Pb3Sn3Se2S4 (P1)

Pb3Sn3Se2S4 was built from PbSnSe2 (R3m) by replacing 66.7% of the Se by S in an ordered pattern.

r2SCAN+rVV10: meta-GGA DFT (our DFT code), gave the structure
HSE06: hybrid DFT (our DFT code), at the r2SCAN+rVV10 geometry
rVV10: plane-wave DFT (our DFT code), relaxed for itself

Computing times, on virtual CPUs of a shared AMD EPYC server
Method | k-points | One run
r2SCAN+rVV10 (our DFT code) | 4×4×4 | 2 min on 2 CPUs
rVV10 (our DFT code) | 4×4×4 | 1.8 min on 1 CPU
revTPSS (VASP) | 4×4×4 | not given
HSE06 (our DFT code) | 2×2×2 | 65 s on 1 CPU
PBE0 (our DFT code) | 2×2×2 | 73 s on 1 CPU
One run is the wall time to compute the 12-atom cell from scratch, at fixed geometry with those k-points, plus any analysis of its bands, orbitals and charges, which differs between methods.

Spin-orbit coupling is left out of the properties listed below, though the crystal holds Pb. The formation energy's elemental references include the S8 molecule.

Triclinic, P1 (No. 1), with a = 7.059 Å, b = 7.060 Å, c = 7.902 Å, α = 98.6°, β = 98.6°, γ = 120.0°
S (0.073, 0.738, 0.217), (0.404, 0.404, 0.212), (0.893, 0.557, 0.679), (0.564, 0.897, 0.681)
Se (0.740, 0.073, 0.216), (0.227, 0.229, 0.691)
Sn (0.166, 0.509, 0.490), (0.819, 0.819, 0.491), (0.503, 0.162, 0.491)
Pb (0.011, 0.000, 0.006), (0.670, 0.346, 0.005), (0.324, 0.659, 0.005)

Property | r2SCAN+rVV10 | HSE06 | rVV10
Band gap (eV) | 0.56 | 0.76 | 0.66
Formation energy (eV/atom) | −0.538 | n/a | −0.546
Volume per atom (Å³) | 27.13 | n/a | 28.38
Harmonic-mean hole mass (m_e) | 0.42 | n/a | n/a

In r2SCAN+rVV10 the gap is indirect; the conduction edge is mainly Pb p and Sn p. PBE0 typically makes a semiconductor's gap 0.5 eV too wide. The hybrid PBE0 in our DFT code disagrees on the band gap, giving 1.27 eV. Local-orbital LDA in the program SIESTA disagrees on the band gap, giving 0.19 eV.

The polar vibrations of monochalcogenides of Ge, Sn or Pb are sensitive to the pseudopotential, the basis and, with a narrow gap or none, the k-mesh. Under one functional, two programs can differ on them by tens of cm⁻¹, and even on whether the cell is stable, so a difference between methods needn't come from the functional. At 0 K, r2SCAN+rVV10 finds no imaginary vibration at the zone centre. Its r2SCAN+rVV10 energy of mixing from PbSnSe2 and PbSnS2 in the R3m structure is +4 meV/atom.